Relaxed structures: InP

Films of InP with (110) faces were cut to different thicknesses. Each has the bulk's composition, and bare surfaces. The in-plane lattice was held at the bulk's, and all atoms relaxed.

The (110) surface of InP (F-43m), 6.2 Å film, relaxed in HSE06:
6
Lattice="5.9019 0 0 0 4.1733 0 0 0 17.1566" pbc="T T F"
P 4.437 0 6.282
In 3.153 2.087 6.836
In 5.67 0 8.578
P 1.282 2.087 8.578
In 3.153 2.087 10.321
P 4.437 0 10.875

The (110) surface of InP (F-43m), 6.2 Å film, relaxed in r2SCAN:
6
Lattice="5.9068 0 0 0 4.1768 0 0 0 17.1566" pbc="T T F"
P 4.443 0 6.275
In 3.157 2.088 6.833
In 5.67 0 8.578
P 1.28 2.088 8.578
In 3.157 2.088 10.324
P 4.443 0 10.882

The (110) surface of InP (F-43m), 10.4 Å film, relaxed in HSE06:
10
Lattice="5.9019 0 0 0 4.1733 0 0 0 21.3131" pbc="T T F"
P 4.481 0 6.274
In 3.243 2.087 6.912
In 5.773 0 8.495
P 1.35 2.087 8.575
P 4.347 0 10.657
In 2.846 2.087 10.657
P 1.35 2.087 12.738
In 5.773 0 12.818
In 3.243 2.087 14.401
P 4.481 0 15.04

The (110) surface of InP (F-43m), 10.4 Å film, relaxed in r2SCAN:
10
Lattice="5.9068 0 0 0 4.1768 0 0 0 21.3131" pbc="T T F"
P 4.49 0 6.265
In 3.249 2.088 6.909
In 5.774 0 8.494
P 1.349 2.088 8.572
P 4.347 0 10.657
In 2.845 2.088 10.657
P 1.349 2.088 12.742
In 5.774 0 12.819
In 3.249 2.088 14.404
P 4.49 0 15.048

The (110) surface of InP (F-43m), 14.5 Å film, relaxed in HSE06:
14
Lattice="5.9019 0 0 0 4.1733 0 0 0 25.4697" pbc="T T F"
P 4.506 0 6.261
In 3.272 2.087 6.911
In 5.813 0 8.471
P 1.385 2.087 8.58
P 4.366 0 10.623
In 2.88 2.087 10.674
In 5.811 0 12.735
P 1.387 2.087 12.735
P 4.366 0 14.847
In 2.88 2.087 14.795
P 1.385 2.087 16.89
In 5.813 0 16.999
In 3.272 2.087 18.559
P 4.506 0 19.209

The (110) surface of InP (F-43m), 14.5 Å film, relaxed in r2SCAN:
14
Lattice="5.9068 0 0 0 4.1768 0 0 0 25.4697" pbc="T T F"
P 4.515 0 6.25
In 3.279 2.088 6.906
In 5.815 0 8.467
P 1.385 2.088 8.575
P 4.368 0 10.621
In 2.88 2.088 10.673
In 5.813 0 12.735
P 1.386 2.088 12.735
P 4.368 0 14.849
In 2.88 2.088 14.797
P 1.385 2.088 16.895
In 5.815 0 17.003
In 3.279 2.088 18.564
P 4.515 0 19.219

The (110) surface of InP (F-43m), 18.7 Å film, relaxed in HSE06:
18
Lattice="5.9019 0 0 0 4.1733 0 0 0 29.6263" pbc="T T F"
P 4.522 0 6.251
In 3.289 2.087 6.905
In 5.83 0 8.459
P 1.402 2.087 8.575
P 4.382 0 10.609
In 2.895 2.087 10.672
In 5.835 0 12.712
P 1.41 2.087 12.738
P 4.371 0 14.813
In 2.896 2.087 14.813
In 5.835 0 16.914
P 1.41 2.087 16.889
P 4.382 0 19.017
In 2.895 2.087 18.954
P 1.402 2.087 21.051
In 5.83 0 21.167
In 3.289 2.087 22.721
P 4.522 0 23.375

The (110) surface of InP (F-43m), 18.7 Å film, relaxed in r2SCAN:
18
Lattice="5.9068 0 0 0 4.1768 0 0 0 29.6263" pbc="T T F"
P 4.532 0 6.239
In 3.297 2.088 6.898
In 5.834 0 8.454
P 1.403 2.088 8.568
P 4.384 0 10.606
In 2.896 2.088 10.669
In 5.837 0 12.71
P 1.409 2.088 12.736
P 4.373 0 14.813
In 2.896 2.088 14.813
In 5.837 0 16.916
P 1.409 2.088 16.89
P 4.384 0 19.021
In 2.896 2.088 18.958
P 1.403 2.088 21.058
In 5.834 0 21.173
In 3.297 2.088 22.728
P 4.532 0 23.388
